Relaxed structures: Ba2Sr2AsSbBr2

In Ba2Sr2AsSbBr2, every Br atom was replaced by Cl or I. Each began in the structure of Ba2Sr2AsSbBr2, and the atoms and the lattice relaxed within its symmetry.

Ba2Sr2AsSbBr2 (P2/m), relaxed in HSE06:
{"group": "P2/m", "cell": {"a": 8.208, "b": 4.796, "c": 8.299, "beta": 108.76}, "sites": [["As", "1f", 0, 0.5, 0.5], ["Ba", "2n", 0.2343, 0.5, 0.2491], ["Br", "1e", 0.5, 0.5, 0], ["Br", "1g", 0.5, 0, 0.5], ["Sb", "1a", 0, 0, 0], ["Sr", "2m", 0.201, 0, 0.7234]]}

Ba2Sr2AsSbBr2 (P2/m), relaxed in r2SCAN+D3(BJ)-ATM:
{"group": "P2/m", "cell": {"a": 8.09, "b": 4.779, "c": 8.268, "beta": 109.14}, "sites": [["As", "1f", 0, 0.5, 0.5], ["Ba", "2n", 0.237, 0.5, 0.251], ["Br", "1e", 0.5, 0.5, 0], ["Br", "1g", 0.5, 0, 0.5], ["Sb", "1a", 0, 0, 0], ["Sr", "2m", 0.2059, 0, 0.7252]]}

Ba2Sr2AsSbCl2 (P2/m), unstable to distortion according to a learned potential, relaxed in PBEsol:
{"group": "P2/m", "cell": {"a": 7.724, "b": 4.698, "c": 8.101, "beta": 109.54}, "sites": [["As", "1f", 0, 0.5, 0.5], ["Ba", "2n", 0.2511, 0.5, 0.254], ["Cl", "1e", 0.5, 0.5, 0], ["Cl", "1g", 0.5, 0, 0.5], ["Sb", "1a", 0, 0, 0], ["Sr", "2m", 0.2163, 0, 0.7275]]}

Ba2Sr2AsSbCl2 (P2/m), unstable to distortion according to a learned potential, relaxed in r2SCAN:
{"group": "P2/m", "cell": {"a": 7.851, "b": 4.768, "c": 8.229, "beta": 109.53}, "sites": [["As", "1f", 0, 0.5, 0.5], ["Ba", "2n", 0.2488, 0.5, 0.2531], ["Cl", "1e", 0.5, 0.5, 0], ["Cl", "1g", 0.5, 0, 0.5], ["Sb", "1a", 0, 0, 0], ["Sr", "2m", 0.2129, 0, 0.7269]]}

Ba2Sr2AsSbCl2 (P2/m), unstable to distortion according to a learned potential, relaxed in r2SCAN+D3(BJ)-ATM:
{"group": "P2/m", "cell": {"a": 7.765, "b": 4.751, "c": 8.197, "beta": 109.73}, "sites": [["As", "1f", 0, 0.5, 0.5], ["Ba", "2n", 0.2504, 0.5, 0.254], ["Cl", "1e", 0.5, 0.5, 0], ["Cl", "1g", 0.5, 0, 0.5], ["Sb", "1a", 0, 0, 0], ["Sr", "2m", 0.2157, 0, 0.7278]]}

Ba2Sr2AsSbI2 (P2/m), relaxed in PBEsol:
{"group": "P2/m", "cell": {"a": 8.285, "b": 4.78, "c": 8.442, "beta": 108.41}, "sites": [["As", "1e", 0.5, 0.5, 0], ["Ba", "2n", 0.2474, 0.5, 0.2211], ["I", "1f", 0, 0.5, 0.5], ["I", "1g", 0.5, 0, 0.5], ["Sb", "1a", 0, 0, 0], ["Sr", "2m", 0.2783, 0, 0.8052]]}

Ba2Sr2AsSbI2 (P2/m), relaxed in r2SCAN:
{"group": "P2/m", "cell": {"a": 8.413, "b": 4.852, "c": 8.608, "beta": 108.3}, "sites": [["As", "1e", 0.5, 0.5, 0], ["Ba", "2n", 0.2463, 0.5, 0.2188], ["I", "1f", 0, 0.5, 0.5], ["I", "1g", 0.5, 0, 0.5], ["Sb", "1a", 0, 0, 0], ["Sr", "2m", 0.2792, 0, 0.8087]]}

Ba2Sr2AsSbI2 (P2/m), relaxed in r2SCAN+D3(BJ)-ATM:
{"group": "P2/m", "cell": {"a": 8.37, "b": 4.828, "c": 8.538, "beta": 108.39}, "sites": [["As", "1e", 0.5, 0.5, 0], ["Ba", "2n", 0.2468, 0.5, 0.2197], ["I", "1f", 0, 0.5, 0.5], ["I", "1g", 0.5, 0, 0.5], ["Sb", "1a", 0, 0, 0], ["Sr", "2m", 0.2786, 0, 0.8068]]}

Ba2Sr2AsSbI2 (P2/m), held on the lattice of Ba2Sr2AsSbBr2, relaxed in HSE06:
{"group": "P2/m", "cell": {"a": 8.208, "b": 4.796, "c": 8.299, "beta": 108.76}, "sites": [["As", "1f", 0, 0.5, 0.5], ["Ba", "2n", 0.2222, 0.5, 0.2475], ["I", "1e", 0.5, 0.5, 0], ["I", "1g", 0.5, 0, 0.5], ["Sb", "1a", 0, 0, 0], ["Sr", "2m", 0.1986, 0, 0.7227]]}

Ba2Sr2AsSbI2 (P2/m), held on the lattice of Ba2Sr2AsSbBr2, relaxed in PBEsol:
{"group": "P2/m", "cell": {"a": 8.019, "b": 4.731, "c": 8.182, "beta": 109.07}, "sites": [["As", "1f", 0, 0.5, 0.5], ["Ba", "2n", 0.2255, 0.5, 0.2493], ["I", "1e", 0.5, 0.5, 0], ["I", "1g", 0.5, 0, 0.5], ["Sb", "1a", 0, 0, 0], ["Sr", "2m", 0.2038, 0, 0.7243]]}

Ba2Sr2AsSbI2 (P2/m), held on the lattice of Ba2Sr2AsSbBr2, relaxed in r2SCAN:
{"group": "P2/m", "cell": {"a": 8.165, "b": 4.799, "c": 8.304, "beta": 108.98}, "sites": [["As", "1f", 0, 0.5, 0.5], ["Ba", "2n", 0.223, 0.5, 0.2482], ["I", "1e", 0.5, 0.5, 0], ["I", "1g", 0.5, 0, 0.5], ["Sb", "1a", 0, 0, 0], ["Sr", "2m", 0.2005, 0, 0.7234]]}

Ba2Sr2AsSbI2 (P2/m), held on the lattice of Ba2Sr2AsSbBr2, relaxed in r2SCAN+D3(BJ)-ATM:
{"group": "P2/m", "cell": {"a": 8.091, "b": 4.779, "c": 8.268, "beta": 109.14}, "sites": [["As", "1f", 0, 0.5, 0.5], ["Ba", "2n", 0.2239, 0.5, 0.2488], ["I", "1e", 0.5, 0.5, 0], ["I", "1g", 0.5, 0, 0.5], ["Sb", "1a", 0, 0, 0], ["Sr", "2m", 0.2023, 0, 0.7241]]}
